Zr5NbC2N4 (P-6m2)

Zr5NbC2N4 was built from Zr5TaC2N4 (P-6m2; itself made from ZrN by substitution) by replacing Ta by Nb.

Method
We optimised the atoms and lattice with plane-wave r2SCAN, keeping the symmetry. For comparison we relaxed it with PBEsol.

Computing times, on virtual CPUs of a shared AMD EPYC server
Method | k-points | One run
r2SCAN | 11×11×2 | 76 s on 1 CPU
PBEsol | 11×11×2 | 48 s on 1 CPU
r2SCAN+SOC | 11×11×2 | 2.2 min on 1 CPU
HSE06 | 10×10×2 | 71 s on 4 CPUs
One run is the wall time to compute the 12-atom cell from scratch, at fixed geometry with those k-points, plus any analysis of its bands, orbitals and charges, which differs between methods.

The formation energy's elemental references include diamond-cubic C. The resistivity is only the part that phonons cause in a perfect, ordered crystal, by the Boltzmann equation with harmonic phonons and no thermal expansion. In tests, half of 74 compounds measured 1.1 to 2 times r2SCAN's value, or 1.2 to 2.1 times PBEsol's, in part from their defects. A quarter measured more, carbides often several times as much, and a few about a third less than was computed. The mean over directions is the inverse of the mean conductivity, and is near a polycrystal's value.

Properties
Formation energy (eV/atom): r2SCAN gives −1.447, PBEsol gives −1.407
Volume per atom (Å³): r2SCAN gives 12.13, PBEsol gives 11.85
Resistivity from phonons at 300 K (mean over directions), in μΩ cm: r2SCAN gives 30.9, PBEsol gives 25.9
Bulk modulus (GPa): PBEsol gives 260

It has no band gap in r2SCAN, and the states at the Fermi level are mainly Zr d. It has none in HSE06 either.

Stability
At 0 K, r2SCAN finds no imaginary vibration in a supercell of 600 atoms.

Structure
The crystal is hexagonal (P-6m2). Its primitive cell in POSCAR format:
Zr5NbC2N4
1.0
3.1824 0 0
-1.5912 2.7561 0
0 0 16.5932
C N Zr Nb
2 4 5 1
Direct
0 0 0.252
0 0 0.748
0 0 0.9183
0 0 0.0817
0 0 0.4223
0 0 0.5777
0.3333 0.6667 0
0.6667 0.3333 0.1679
0.3333 0.6667 0.3318
0.3333 0.6667 0.6682
0.6667 0.3333 0.8321
0.6667 0.3333 0.5